Relaxed structures: PtSi

The crystal structure of PtSi was changed from Pnma to rocksalt or wurtzite. The composition was held, and the atoms and the lattice relaxed within each structure's symmetry.

PtSi (Fm-3m), unstable to distortion according to a learned potential, relaxed in PBEsol (VASP):
{"group": "Fm-3m", "cell": {"a": 4.999}, "sites": [["Pt", "4a", 0, 0, 0], ["Si", "4b", 0, 0, 0.5]]}

PtSi (P63mc), unstable to distortion according to a learned potential, relaxed in PBEsol (VASP):
{"group": "P6_3mc", "cell": {"a": 3.553, "c": 6.921}, "sites": [["Pt", "2b", "1/3", "2/3", 0.0164], ["Si", "2b", "1/3", "2/3", 0.3596]]}
